Relaxed structures: In6AlP5Sb2

One point defect at a time was put into In6AlP5Sb2: P vacancy (site 5 of 5); In vacancy (site 1 of 6); Sb vacancy (next to 1 Al and 3 In). The perfect cell has 42 atoms. Its lattice was held, and the atoms relaxed.

In6AlP5Sb2 (R3m), relaxed in r2SCAN+D3(BJ):
{"group": "R3m", "cell": {"a": 4.234, "c": 73.251}, "sites": [["Al", "3a", 0, 0, 0.8594], ["In", "3a", 0, 0, 0.0033], ["In", "3a", 0, 0, 0.1405], ["In", "3a", 0, 0, 0.282], ["In", "3a", 0, 0, 0.4283], ["In", "3a", 0, 0, 0.5697], ["In", "3a", 0, 0, 0.7158], ["P", "3a", 0, 0, 0.106], ["P", "3a", 0, 0, 0.2474], ["P", "3a", 0, 0, 0.3935], ["P", "3a", 0, 0, 0.5346], ["P", "3a", 0, 0, 0.681], ["Sb", "3a", 0, 0, 0.8234], ["Sb", "3a", 0, 0, 0.965]]}

In6AlP5Sb2 (started in R3m), relaxed in HSE06:
{"group": "Cm", "cell": {"a": 7.366, "b": 4.253, "c": 24.572, "beta": 95.73}, "sites": [["Al", "2a", 0.3593, 0.5, 0.5778], ["In", "2a", 0.003, 0, 0.009], ["In", "2a", 0.0699, 0.5, 0.7095], ["In", "2a", 0.1407, 0, 0.4223], ["In", "2a", 0.2157, 0.5, 0.1472], ["In", "2a", 0.2822, 0, 0.8468], ["In", "2a", 0.4284, 0, 0.2852], ["P", "2a", 0.0347, 0.5, 0.6041], ["P", "2a", 0.1061, 0, 0.3182], ["P", "2a", 0.1809, 0.5, 0.0426], ["P", "2a", 0.2477, 0, 0.7428], ["P", "2a", 0.3935, 0, 0.1805], ["Sb", "2a", 0.3232, 0.5, 0.4698], ["Sb", "2a", 0.4647, 0.5, 0.8943]]}

A neutral P vacancy (site 5 of 5) in In6AlP5Sb2 (R3m), 42-atom cell, spin-polarized, relaxed in r2SCAN:
41
Lattice="6.3825 -3.6849 0 0 -7.3698 0 2.1275 -1.2283 -24.5328" pbc="T T T"
In 2.33 -8.487 -24.02
In 6.188 -8.486 -24.033
In 4.26 -5.144 -24.02
P 6.386 -11.055 -23.521
P 2.129 -3.688 -23.521
In 4.246 -7.365 -21.393
In 6.378 -11.051 -20.978
In 2.122 -3.683 -20.978
P 4.25 -9.764 -20.238
P 2.172 -6.167 -20.233
P 6.326 -6.168 -20.238
In 4.251 -9.785 -17.675
In 2.158 -6.159 -17.672
In 6.344 -6.159 -17.675
P 6.399 -8.608 -16.816
P 4.252 -4.887 -16.816
P 2.103 -1.239 -16.816
In 6.388 -8.601 -14.273
In 4.254 -4.904 -14.273
In 2.119 -1.232 -14.273
Sb 4.254 -7.369 -13.044
Sb 2.127 -3.685 -13.025
Sb 6.382 -3.684 -13.025
Al 4.255 -7.37 -10.353
Al 2.128 -3.686 -10.343
Al 6.383 -3.685 -10.343
P 4.256 -9.826 -9.694
P 2.129 -6.143 -9.688
P 6.382 -6.143 -9.694
In 4.257 -9.826 -7.086
In 2.131 -6.144 -7.077
In 6.383 -6.143 -7.086
P 6.381 -8.597 -6.247
P 4.262 -4.91 -6.245
P 2.128 -1.236 -6.245
In 2.13 -8.581 -3.674
In 6.408 -8.613 -3.677
In 4.241 -4.924 -3.674
Sb 6.393 -11.054 -2.405
Sb 4.257 -7.371 -2.414
Sb 2.132 -3.694 -2.405

A neutral P vacancy (site 5 of 5) in In6AlP5Sb2 (R3m), 42-atom cell, spin-polarized, relaxed in PBEsol:
41
Lattice="6.351 -3.6668 0 0 -7.3335 0 2.117 -1.2223 -24.421" pbc="T T T"
In 2.376 -8.406 -23.843
In 6.093 -8.407 -23.844
In 4.234 -5.188 -23.843
P 2.117 -3.667 -23.457
P 6.351 -3.667 -23.457
In 4.232 -7.332 -21.256
In 2.115 -3.666 -20.922
In 6.349 -3.666 -20.922
P 4.232 -9.727 -20.157
P 2.157 -6.134 -20.157
P 6.306 -6.135 -20.157
In 4.232 -9.741 -17.605
In 2.146 -6.128 -17.605
In 6.319 -6.128 -17.605
P 6.369 -8.566 -16.753
P 4.233 -4.865 -16.753
P 2.096 -1.233 -16.753
In 6.36 -8.561 -14.221
In 4.233 -4.882 -14.221
In 2.11 -1.225 -14.221
Sb 4.236 -7.335 -12.989
Sb 2.117 -3.666 -12.97
Sb 6.35 -3.667 -12.97
Al 4.234 -7.334 -10.304
Al 2.117 -3.667 -10.293
Al 6.351 -3.667 -10.293
P 4.234 -9.777 -9.654
P 6.35 -6.112 -9.654
P 2.118 -6.112 -9.65
In 4.235 -9.777 -7.059
In 2.119 -6.112 -7.052
In 6.351 -6.112 -7.059
P 6.348 -8.554 -6.22
P 4.24 -4.886 -6.22
P 2.117 -1.229 -6.22
In 6.379 -8.572 -3.664
In 2.119 -8.528 -3.664
In 4.211 -4.905 -3.664
Sb 4.237 -7.335 -2.355
Sb 2.119 -3.667 -2.354
Sb 6.352 -3.668 -2.354

A neutral P vacancy (site 5 of 5) in In6AlP5Sb2 (R3m), 42-atom cell, spin-polarized, relaxed in r2SCAN+D3(BJ):
41
Lattice="6.3513 -3.6669 0 0 -7.3339 0 2.1171 -1.2223 -24.4171" pbc="T T T"
In 2.35 -8.44 -23.875
In 6.137 -8.432 -23.909
In 4.25 -5.149 -23.875
P 6.362 -10.996 -23.425
P 2.118 -3.679 -23.425
In 4.213 -7.322 -21.316
In 6.342 -10.994 -20.889
In 2.106 -3.662 -20.889
P 4.224 -9.708 -20.155
P 6.285 -6.138 -20.155
P 2.158 -6.135 -20.144
In 4.229 -9.734 -17.602
In 2.148 -6.129 -17.594
In 6.311 -6.13 -17.602
P 6.368 -8.566 -16.743
P 4.231 -4.86 -16.744
P 2.09 -1.234 -16.744
In 6.356 -8.559 -14.211
In 4.234 -4.879 -14.211
In 2.108 -1.227 -14.211
Sb 6.351 -10.999 -12.96
Sb 4.232 -7.333 -12.981
Sb 2.116 -3.668 -12.96
Al 4.234 -7.334 -10.303
Al 2.117 -3.668 -10.291
Al 6.352 -3.667 -10.291
P 4.235 -9.777 -9.649
P 2.119 -6.112 -9.643
P 6.35 -6.113 -9.649
In 4.236 -9.778 -7.053
In 6.351 -6.114 -7.053
In 2.12 -6.113 -7.042
P 6.349 -8.555 -6.213
P 4.242 -4.885 -6.214
P 2.117 -1.231 -6.214
In 6.382 -8.574 -3.654
In 2.12 -8.543 -3.654
In 4.224 -4.898 -3.654
Sb 6.368 -11.004 -2.369
Sb 4.241 -7.338 -2.39
Sb 2.128 -3.679 -2.369

A neutral In vacancy (site 1 of 6) in In6AlP5Sb2 (R3m), 42-atom cell, spin-polarized, relaxed in r2SCAN:
41
Lattice="6.3825 -3.6849 0 0 -7.3698 0 2.1275 -1.2283 -24.5328" pbc="T T T"
P 4.199 -7.403 -23.592
P 6.441 -3.719 -23.591
P 2.128 -3.62 -23.592
In 4.233 -7.383 -21.006
In 2.128 -3.659 -21.006
In 6.406 -3.698 -21.004
P 6.368 -6.151 -20.193
P 2.128 -6.124 -20.193
P 4.27 -2.465 -20.194
In 2.128 -6.136 -17.608
In 6.378 -6.145 -17.608
In 4.259 -2.459 -17.609
P 6.382 -8.599 -16.79
P 4.256 -4.912 -16.79
P 2.127 -1.228 -16.805
In 6.38 -8.601 -14.232
In 4.256 -4.909 -14.232
In 2.127 -1.228 -14.244
Sb 4.252 -7.368 -13.047
Sb 2.125 -3.683 -13.047
Sb 6.386 -3.687 -13.035
Al 4.254 -7.37 -10.371
Al 2.127 -3.684 -10.371
Al 6.383 -3.685 -10.357
P 6.382 -6.152 -9.734
P 2.136 -6.136 -9.734
P 4.246 -2.451 -9.734
In 2.123 -6.143 -7.128
In 6.382 -6.137 -7.128
In 4.258 -2.459 -7.127
P 6.382 -8.616 -6.293
P 4.27 -4.904 -6.293
P 2.111 -1.219 -6.293
In 6.386 -9.174 -3.726
In 4.755 -4.628 -3.726
In 1.624 -0.938 -3.726
Sb 4.255 -7.373 -2.839
Sb 2.13 -3.683 -2.839
Sb 6.384 -3.686 -0.143
In 4.256 -7.371 -0.024
In 2.129 -3.685 -0.024

A neutral In vacancy (site 1 of 6) in In6AlP5Sb2 (R3m), 42-atom cell, spin-polarized, relaxed in PBEsol (doubtful):
41
Lattice="6.351 -3.6668 0 0 -7.3335 0 2.117 -1.2223 -24.421" pbc="T T T"
P 4.175 -7.368 -23.525
P 6.411 -3.701 -23.526
P 2.117 -3.599 -23.525
In 4.207 -7.349 -20.952
In 6.378 -3.682 -20.952
In 2.117 -3.635 -20.952
P 2.117 -6.09 -20.131
P 6.333 -6.122 -20.131
P 4.252 -2.455 -20.13
In 2.118 -6.105 -17.562
In 6.346 -6.115 -17.562
In 4.239 -2.447 -17.561
P 6.351 -8.557 -16.731
P 4.235 -4.888 -16.731
P 2.116 -1.222 -16.749
In 6.351 -8.559 -14.19
In 4.236 -4.888 -14.19
In 2.114 -1.221 -14.205
Sb 4.23 -7.335 -12.97
Sb 2.117 -3.663 -12.97
Sb 6.354 -3.669 -12.956
Al 4.233 -7.334 -10.281
Al 2.117 -3.666 -10.281
Al 6.352 -3.667 -10.264
P 2.126 -6.105 -9.657
P 6.35 -6.122 -9.657
P 4.225 -2.439 -9.658
In 4.238 -2.447 -7.051
In 2.114 -6.113 -7.049
In 6.351 -6.107 -7.049
P 6.351 -8.575 -6.217
P 4.251 -4.879 -6.217
P 2.101 -1.213 -6.218
In 6.347 -9.165 -3.652
In 4.759 -4.581 -3.652
In 1.595 -0.921 -3.651
Sb 4.236 -7.329 -2.845
Sb 2.114 -3.671 -2.845
Sb 6.352 -3.667 -0.24
In 4.235 -7.333 -0.044
In 2.117 -3.667 -0.044

A neutral In vacancy (site 1 of 6) in In6AlP5Sb2 (R3m), 42-atom cell, spin-polarized, relaxed in r2SCAN+D3(BJ):
41
Lattice="6.3513 -3.6669 0 0 -7.3339 0 2.1171 -1.2223 -24.4171" pbc="T T T"
P 4.176 -7.368 -23.493
P 6.41 -3.701 -23.493
P 2.117 -3.6 -23.493
In 4.21 -7.347 -20.917
In 6.375 -3.681 -20.917
In 2.117 -3.639 -20.917
P 2.117 -6.093 -20.106
P 6.335 -6.121 -20.106
P 4.25 -2.454 -20.107
In 2.118 -6.106 -17.532
In 6.346 -6.115 -17.532
In 4.239 -2.447 -17.533
P 6.351 -8.558 -16.714
P 4.235 -4.888 -16.714
P 2.116 -1.222 -16.731
In 6.348 -8.561 -14.167
In 4.237 -4.884 -14.167
In 2.118 -1.223 -14.181
Sb 4.231 -7.332 -12.977
Sb 2.113 -3.665 -12.977
Sb 6.357 -3.67 -12.964
Al 4.233 -7.334 -10.312
Al 2.117 -3.666 -10.312
Al 6.352 -3.668 -10.296
P 2.126 -6.106 -9.682
P 6.351 -6.122 -9.682
P 4.226 -2.44 -9.683
In 2.114 -6.113 -7.084
In 6.351 -6.108 -7.084
In 4.237 -2.446 -7.086
P 6.351 -8.575 -6.251
P 4.25 -4.88 -6.251
P 2.102 -1.213 -6.251
In 6.349 -9.143 -3.694
In 4.741 -4.594 -3.694
In 1.611 -0.93 -3.693
Sb 4.235 -7.332 -2.831
Sb 2.116 -3.668 -2.831
Sb 6.352 -3.667 -0.174
In 4.235 -7.334 -0.029
In 2.117 -3.667 -0.029

A neutral Sb vacancy (next to 1 Al and 3 In) in In6AlP5Sb2 (R3m), 42-atom cell, spin-polarized, relaxed in r2SCAN:
41
Lattice="6.3825 -3.6849 0 0 -7.3698 0 2.1275 -1.2283 -24.5328" pbc="T T T"
In 2.136 -8.6 -24.286
In 6.387 -8.601 -24.294
In 4.26 -4.92 -24.286
P 4.263 -7.375 -23.459
P 2.133 -3.687 -23.475
P 6.387 -3.688 -23.475
In 4.268 -7.377 -20.865
In 2.134 -3.684 -20.889
In 6.385 -3.691 -20.889
P 2.126 -6.141 -20.085
P 6.399 -6.141 -20.054
P 4.262 -2.472 -20.054
In 4.27 -9.828 -17.463
In 6.391 -6.154 -17.463
In 2.137 -6.147 -17.508
P 2.157 -8.582 -16.652
P 4.256 -4.947 -16.652
P 6.384 -8.599 -16.635
In 2.552 -8.182 -14.097
In 4.107 -5.489 -14.097
In 5.989 -8.371 -14.05
Sb 6.291 -3.764 -13.168
Sb 2.15 -3.566 -13.168
Al 2.135 -3.671 -10.519
Al 6.374 -3.698 -10.519
Al 4.261 -7.373 -10.059
P 4.26 -9.806 -9.793
P 2.146 -6.152 -9.826
P 6.367 -6.157 -9.793
In 4.258 -9.827 -7.172
In 2.128 -6.142 -7.192
In 6.385 -6.144 -7.172
P 2.128 -8.597 -6.365
P 6.389 -8.602 -6.361
P 4.254 -4.914 -6.365
In 6.392 -8.604 -3.793
In 4.254 -4.911 -3.795
In 2.125 -1.229 -3.795
Sb 4.259 -7.372 -2.612
Sb 2.13 -3.684 -2.599
Sb 6.383 -3.687 -2.599

A neutral Sb vacancy (next to 1 Al and 3 In) in In6AlP5Sb2 (R3m), 42-atom cell, spin-polarized, relaxed in PBEsol:
41
Lattice="6.351 -3.6668 0 0 -7.3335 0 2.117 -1.2223 -24.421" pbc="T T T"
In 2.12 -8.554 -24.16
In 6.347 -8.554 -24.171
In 4.234 -4.892 -24.16
P 6.351 -10.998 -23.358
P 2.115 -3.667 -23.358
P 4.235 -7.334 -23.338
In 2.116 -3.667 -20.778
In 6.35 -3.666 -20.778
In 4.235 -7.334 -20.749
P 2.107 -6.106 -19.957
P 6.361 -6.105 -19.955
P 4.233 -2.456 -19.955
In 4.234 -9.773 -17.375
In 2.12 -6.113 -17.378
In 6.346 -6.114 -17.375
P 2.135 -8.544 -16.547
P 6.332 -8.545 -16.543
P 4.233 -4.91 -16.547
In 2.613 -8.258 -13.992
In 5.867 -8.277 -13.983
In 4.224 -5.467 -13.992
Sb 2.125 -3.655 -13.133
Sb 6.345 -3.68 -13.133
Al 2.118 -3.666 -10.485
Al 6.351 -3.668 -10.485
Al 4.234 -7.334 -10.051
P 4.234 -9.764 -9.782
P 2.128 -6.117 -9.786
P 6.339 -6.119 -9.782
In 4.236 -9.774 -7.174
In 2.122 -6.114 -7.176
In 6.348 -6.115 -7.174
P 6.356 -8.559 -6.354
P 4.235 -4.886 -6.356
P 2.114 -1.225 -6.356
In 6.356 -8.559 -3.805
In 4.234 -4.882 -3.807
In 2.111 -1.225 -3.807
Sb 4.233 -7.333 -2.597
Sb 2.117 -3.667 -2.581
Sb 6.351 -3.666 -2.581

A neutral Sb vacancy (next to 1 Al and 3 In) in In6AlP5Sb2 (R3m), 42-atom cell, spin-polarized, relaxed in r2SCAN+D3(BJ):
41
Lattice="6.3513 -3.6669 0 0 -7.3339 0 2.1171 -1.2223 -24.4171" pbc="T T T"
In 2.126 -8.557 -24.17
In 6.355 -8.558 -24.179
In 4.239 -4.896 -24.17
P 2.122 -3.669 -23.361
P 6.356 -3.67 -23.361
P 4.242 -7.339 -23.344
In 4.245 -7.34 -20.759
In 2.122 -3.665 -20.786
In 6.352 -3.673 -20.786
P 2.113 -6.109 -19.982
P 6.367 -6.11 -19.952
P 4.24 -2.459 -19.952
In 4.246 -9.779 -17.371
In 2.121 -6.114 -17.414
In 6.358 -6.122 -17.371
P 2.144 -8.539 -16.562
P 4.232 -4.921 -16.562
P 6.348 -8.554 -16.538
In 5.942 -8.32 -13.962
In 2.546 -8.139 -14.017
In 4.087 -5.469 -14.017
Sb 6.259 -3.743 -13.11
Sb 2.137 -3.549 -13.11
Al 2.127 -3.655 -10.472
Al 6.346 -3.682 -10.472
Al 4.246 -7.341 -10.047
P 4.243 -9.761 -9.759
P 2.139 -6.124 -9.796
P 6.341 -6.128 -9.759
In 2.121 -6.114 -7.172
In 4.24 -9.779 -7.149
In 6.354 -6.116 -7.149
P 2.119 -8.556 -6.344
P 6.361 -8.562 -6.34
P 4.235 -4.891 -6.344
In 6.363 -8.563 -3.783
In 4.235 -4.888 -3.785
In 2.116 -1.224 -3.785
Sb 4.24 -7.337 -2.599
Sb 2.121 -3.667 -2.585
Sb 6.353 -3.67 -2.585
